Relaxed structures: SnSiO4

In SnSiO4, a fraction x of the Si atoms was replaced by Ge. Every composition used one cell of 12 atoms with 2 of these sites, and the atoms and the lattice relaxed.

SnSiO4 (Pc), relaxed in r2SCAN:
{"group": "Pc", "cell": {"a": 5.261, "b": 7.659, "c": 4.908, "beta": 92.57}, "sites": [["O", "2a", 0.2953, 0.1496, 0.4588], ["O", "2a", 0.4519, 0.4057, 0.9504], ["O", "2a", 0.8445, 0.288, 0.4975], ["O", "2a", 0.92, 0.0537, 0.1089], ["Si", "2a", 0.9928, 0.1114, 0.4198], ["Sn", "2a", 0.4955, 0.3508, 0.5646]]}

Sn2SiGeO8 (P1), relaxed in r2SCAN:
12
Lattice="5.2324 0.0051 0.1393 -0.0075 -7.7086 -0.0016 -0.1385 -0.0011 -4.9568" pbc="T T T"
O 1.57 -6.596 -4.708
O 2.197 -3.122 -4.671
Ge 5.086 -6.852 -4.39
Sn 2.481 -2.701 -2.781
O 4.668 -7.254 -2.748
O 4.317 -2.22 -2.375
O 1.449 -1.156 -2.273
O 2.273 -4.556 -2.191
Si 5.097 -0.884 -1.912
O 4.763 -0.549 -0.358
Sn 2.602 -4.969 -0.305
O 4.479 -5.359 0.076

Sn2SiGeO8 (P1), relaxed in PBEsol:
12
Lattice="5.2249 0.0054 0.1205 -0.0079 -7.7837 -0.0017 -0.1211 -0.0013 -4.9336" pbc="T T T"
O 1.595 -6.667 -4.693
O 2.203 -3.15 -4.662
Ge 5.09 -6.918 -4.396
Sn 2.481 -2.732 -2.757
O 4.666 -7.319 -2.746
O 4.332 -2.248 -2.39
O 1.469 -1.157 -2.275
O 2.267 -4.601 -2.193
Si 5.099 -0.894 -1.929
O 4.756 -0.565 -0.366
Sn 2.587 -5.012 -0.291
O 4.481 -5.405 0.051

Sn2SiGeO8 (P1), relaxed in r2SCAN+D3(BJ)-ATM:
12
Lattice="5.1386 0.0081 0.1691 -0.0119 -7.6741 -0.0011 -0.1672 -0.0009 -4.8422" pbc="T T T"
O 1.531 -6.602 -4.591
O 2.118 -3.083 -4.631
Ge 4.951 -6.818 -4.214
Sn 2.415 -2.675 -2.735
O 4.522 -7.185 -2.567
O 4.254 -2.227 -2.299
O 2.209 -4.554 -2.209
O 1.434 -1.102 -2.215
Si 4.985 -0.88 -1.793
Sn 2.542 -4.954 -0.315
O 4.65 -0.59 -0.232
O 4.423 -5.317 0.092

SnGeO4 (Pc), relaxed in r2SCAN:
{"group": "Pc", "cell": {"a": 5.181, "b": 7.78, "c": 5.029, "beta": 93.32}, "sites": [["Ge", "2a", 0.9897, 0.1151, 0.4079], ["O", "2a", 0.3223, 0.1458, 0.4657], ["O", "2a", 0.4393, 0.4085, 0.9572], ["O", "2a", 0.8527, 0.306, 0.5112], ["O", "2a", 0.9025, 0.0734, 0.0731], ["Sn", "2a", 0.4936, 0.3558, 0.5849]]}

SnGeO4 (Pc), relaxed in PBEsol:
{"group": "Pc", "cell": {"a": 5.146, "b": 7.892, "c": 4.985, "beta": 92.64}, "sites": [["Ge", "2a", 0.9894, 0.1151, 0.4096], ["O", "2a", 0.3264, 0.1446, 0.4668], ["O", "2a", 0.4367, 0.4085, 0.9598], ["O", "2a", 0.8558, 0.3068, 0.5131], ["O", "2a", 0.9017, 0.0746, 0.0704], ["Sn", "2a", 0.49, 0.3566, 0.5803]]}

SnGeO4 (Pc), relaxed in r2SCAN+D3(BJ)-ATM:
{"group": "Pc", "cell": {"a": 4.953, "b": 7.819, "c": 4.886, "beta": 93.47}, "sites": [["Ge", "2a", 0.9864, 0.115, 0.3959], ["O", "2a", 0.335, 0.1392, 0.4664], ["O", "2a", 0.4338, 0.406, 0.9803], ["O", "2a", 0.8641, 0.3091, 0.512], ["O", "2a", 0.8936, 0.0781, 0.0505], ["Sn", "2a", 0.4872, 0.3552, 0.5948]]}
